Computed properties of PbPtS4 (P-3m1)

PbPtS4 was derived from SnPtS4 (P-3m1; itself made from SnS2 by substitution) by replacing Sn by Pb.

PBE+D3(BJ): plane-wave DFT, gave the structure
r2SCAN+rVV10: meta-GGA DFT, relaxed for itself

Computing times, on virtual CPUs of a shared Intel Xeon (Granite Rapids) server
Method | k-points | One run
PBE+D3(BJ) | 11×11×3 | 22 s on 1 CPU
r2SCAN+rVV10 | 11×11×3 | 34 s on 1 CPU
One run is the wall time to compute the 6-atom cell from scratch, at fixed geometry with those k-points, plus any analysis of its bands, orbitals and charges, which differs between methods.

The density of states is a broadened average over interpolated bands, and can be 20% or more from the value at the Fermi level itself. Spin-orbit coupling is left out of the properties listed below, though the crystal holds Pb and Pt. The formation energy's elemental references include the S8 molecule.

Property | PBE+D3(BJ) | r2SCAN+rVV10
Band gap (eV) | 0.00 | 0.23
Formation energy (eV/atom) | −0.261 | −0.314
Volume per atom (Å³) | 20.15 | 21.25
Bulk modulus (GPa) | 49 | n/a
Density of states at E_F (states/eV per atom) | 0.17 | n/a
Shear modulus (GPa) | 21 | n/a
Highest phonon at Γ (cm⁻¹) | 309 | 324

It has no band gap in PBE+D3(BJ), and the states at the Fermi level are mainly S p.

At 0 K, PBE+D3(BJ) finds no imaginary vibration at the zone centre.

data_PbPtS4
_symmetry_space_group_name_H-M 'P-3m1'
_symmetry_Int_Tables_number 164
_cell_length_a 3.697
_cell_length_b 3.697
_cell_length_c 10.215
_cell_angle_alpha 90
_cell_angle_beta 90
_cell_angle_gamma 120
loop_
_atom_site_label
_atom_site_fract_x
_atom_site_fract_y
_atom_site_fract_z
S1 0.3333 0.6667 0.1564
S2 0.6667 0.3333 0.3876
Pb1 0 0 0
Pt1 0 0 0.5